Tetragonal SrGaSO2 from first principles

SrGaSO2 was modelled from SrFeSO2 (P4/mmm; itself made from SrFeO3 by substitution) by replacing Fe by Ga.

Method
LDA: plane-wave DFT (VASP), gave the structure
PET-OMat-S: machine-learned potential, relaxed for itself

Computing times, on virtual CPUs of a shared server
Method | k-points | One run
LDA (VASP) | 9×9×8 | 49 s on 1 CPU
r2SCAN (VASP) | 9×9×8 | 2.5 min on 1 CPU
PET-OMat-S | n/a | under 1 s on 1 CPU
One run is the wall time to compute the 5-atom cell from scratch, at fixed geometry with those k-points, plus any analysis of its bands, orbitals and charges, which differs between methods.

A machine-learned potential finds that this structure, once disturbed, distorts and gains at least 366 meV per atom. The density of states is a broadened average over interpolated bands, and can be 20% or more from the value at the Fermi level itself. The formation energy's elemental references include the S8 molecule.

Structure
data_SrGaSO2
_symmetry_space_group_name_H-M 'P4/mmm'
_symmetry_Int_Tables_number 123
_cell_length_a 3.976
_cell_length_b 3.976
_cell_length_c 4.619
_cell_angle_alpha 90
_cell_angle_beta 90
_cell_angle_gamma 90
loop_
_atom_site_label
_atom_site_fract_x
_atom_site_fract_y
_atom_site_fract_z
O1 0 0.5 0.5
S1 0.5 0.5 0
Ga1 0.5 0.5 0.5
Sr1 0 0 0

Properties
Property | Method and value
Formation energy (eV/atom) | LDA gives −1.705
Volume per atom (Å³) | LDA gives 14.60, PET-OMat-S gives 15.89
Bulk modulus (GPa) | PET-OMat-S gives 92
Density of states at E_F (states/eV per atom) | LDA gives 0.95

It has no band gap in LDA, and the states at the Fermi level are mainly O p and S p.

Stability
At 0 K, PET-OMat-S finds it unstable, with imaginary vibration at the zone centre (down to 128i cm⁻¹).